Relaxed structures: ZrV2Ga4

Films of ZrV2Ga4 with (101) faces were cut to different thicknesses. Each has the bulk's composition, and bare surfaces. The in-plane lattice was held at the bulk's, and all atoms relaxed.

ZrV2Ga4 (I4/mmm), relaxed in r2SCAN+D3(BJ)-ATM:
{"group": "I4/mmm", "cell": {"a": 6.413, "c": 5.136}, "sites": [["Ga", "8h", 0.1968, 0.1968, 0.5], ["V", "4d", 0, 0.5, 0.25], ["Zr", "2a", 0, 0, 0]]}

The (101) surface of ZrV2Ga4 (I4/mmm), 4.0 Å film, relaxed in r2SCAN:
7
Lattice="5.2293 -0.0014 0 -1.2696 5.0729 0 0 0 15.4204" pbc="T T F"
Ga 0.137 1.523 6.495
Ga 2.515 4.569 6.495
V -0.108 4.166 6.794
Zr 2.692 1.98 7.71
V -1.006 4.867 8.627
Ga 0.018 2.437 8.925
Ga 1.599 4.463 8.925

The (101) surface of ZrV2Ga4 (I4/mmm), 4.0 Å film, relaxed in PBEsol:
7
Lattice="5.1999 0 0 -1.2612 5.0447 0 0 0 15.4204" pbc="T T F"
Ga 0.103 1.589 6.448
Ga 2.423 4.559 6.448
V -0.186 4.205 6.883
Zr 2.678 1.969 7.71
V -0.92 4.779 8.537
Ga 0.052 2.35 8.973
Ga 1.671 4.424 8.973

The (101) surface of ZrV2Ga4 (I4/mmm), 4.0 Å film, relaxed in r2SCAN+D3(BJ)-ATM:
7
Lattice="5.2113 -0.0007 0 -1.2646 5.0555 0 0 0 15.4204" pbc="T T F"
Ga 0.138 1.519 6.494
Ga 2.506 4.553 6.494
V -0.105 4.15 6.792
Zr 2.683 1.973 7.71
V -1.004 4.852 8.628
Ga 0.017 2.428 8.927
Ga 1.595 4.449 8.927

The (101) surface of ZrV2Ga4 (I4/mmm), 8.0 Å film, relaxed in r2SCAN:
14
Lattice="5.2293 -0.0014 0 -1.2696 5.0729 0 0 0 19.4194" pbc="T T F"
Ga 0.111 1.53 6.456
Ga 2.502 4.592 6.456
V -0.058 4.127 6.776
Zr 2.652 2.011 7.543
V -1.17 4.995 8.68
Ga -0.173 2.567 8.9
Ga 1.427 4.616 8.9
Ga 1.42 1.324 10.519
Ga 3.02 3.373 10.519
V 4.017 0.945 10.74
Zr 0.195 3.929 11.876
V 2.905 1.813 12.643
Ga 0.345 1.348 12.964
Ga 2.736 4.41 12.964

The (101) surface of ZrV2Ga4 (I4/mmm), 8.0 Å film, relaxed in PBEsol:
14
Lattice="5.1999 0 0 -1.2612 5.0447 0 0 0 19.4194" pbc="T T F"
Ga 0.102 1.545 6.472
Ga 2.464 4.571 6.472
V -0.087 4.128 6.814
Zr 2.623 2.012 7.592
V -1.166 4.97 8.694
Ga -0.172 2.558 8.907
Ga 1.416 4.591 8.907
Ga 1.417 1.317 10.513
Ga 3.005 3.35 10.513
V 3.999 0.938 10.726
Zr 0.21 3.896 11.828
V 2.92 1.78 12.606
Ga 0.368 1.337 12.947
Ga 2.731 4.363 12.947

The (101) surface of ZrV2Ga4 (I4/mmm), 8.0 Å film, relaxed in r2SCAN+D3(BJ)-ATM:
14
Lattice="5.2113 -0.0007 0 -1.2646 5.0555 0 0 0 19.4194" pbc="T T F"
Ga 0.111 1.526 6.461
Ga 2.494 4.577 6.461
V -0.057 4.113 6.779
Zr 2.642 2.005 7.554
V -1.167 4.979 8.684
Ga -0.17 2.56 8.904
Ga 1.422 4.599 8.904
Ga 1.416 1.321 10.516
Ga 3.009 3.361 10.516
V 4.005 0.941 10.736
Zr 0.196 3.915 11.866
V 2.895 1.808 12.64
Ga 0.345 1.343 12.958
Ga 2.727 4.395 12.958

The (101) surface of ZrV2Ga4 (I4/mmm), 12.0 Å film, relaxed in r2SCAN:
21
Lattice="5.2293 -0.0014 0 -1.2696 5.0729 0 0 0 23.4183" pbc="T T F"
Ga 0.111 1.521 6.436
Ga 2.511 4.595 6.436
V -0.056 4.126 6.744
Zr 2.649 2.014 7.529
V -1.17 4.995 8.7
Ga -0.175 2.565 8.879
Ga 1.429 4.619 8.879
Ga 1.414 1.374 10.479
Ga 2.97 3.366 10.479
V 4.032 0.934 10.748
Zr 0.155 3.961 11.709
V 2.777 1.913 12.67
Ga 0.166 1.474 12.939
Ga 2.57 4.553 12.939
Ga 1.755 0.283 14.539
Ga 4.111 3.3 14.539
V 1.48 2.926 14.719
Zr 4.16 0.833 15.89
V 0.366 3.796 16.674
Ga 1.469 1.328 16.982
Ga 3.028 3.324 16.982

The (101) surface of ZrV2Ga4 (I4/mmm), 12.0 Å film, relaxed in PBEsol:
21
Lattice="5.1999 0 0 -1.2612 5.0447 0 0 0 23.4183" pbc="T T F"
Ga 0.112 1.527 6.46
Ga 2.484 4.565 6.46
V -0.074 4.118 6.797
Zr 2.629 2.007 7.571
V -1.167 4.971 8.717
Ga -0.177 2.555 8.898
Ga 1.417 4.597 8.898
Ga 1.405 1.365 10.492
Ga 2.955 3.351 10.492
V 4.008 0.931 10.746
Zr 0.155 3.939 11.709
V 2.764 1.902 12.673
Ga 0.167 1.468 12.926
Ga 2.555 4.527 12.926
Ga 1.748 0.278 14.52
Ga 4.093 3.281 14.52
V 1.477 2.906 14.701
Zr 4.142 0.826 15.847
V 0.384 3.76 16.621
Ga 1.459 1.306 16.958
Ga 3.026 3.312 16.958

The (101) surface of ZrV2Ga4 (I4/mmm), 12.0 Å film, relaxed in r2SCAN+D3(BJ)-ATM:
21
Lattice="5.2113 -0.0007 0 -1.2646 5.0555 0 0 0 23.4183" pbc="T T F"
Ga 0.11 1.517 6.448
Ga 2.502 4.581 6.448
V -0.056 4.112 6.755
Zr 2.638 2.008 7.545
V -1.168 4.98 8.709
Ga -0.174 2.558 8.89
Ga 1.423 4.603 8.89
Ga 1.409 1.37 10.483
Ga 2.959 3.355 10.483
V 4.019 0.931 10.75
Zr 0.155 3.947 11.709
V 2.767 1.907 12.668
Ga 0.165 1.468 12.935
Ga 2.562 4.538 12.935
Ga 1.749 0.281 14.529
Ga 4.098 3.29 14.529
V 1.477 2.915 14.709
Zr 4.148 0.83 15.873
V 0.366 3.783 16.663
Ga 1.465 1.322 16.97
Ga 3.019 3.313 16.97
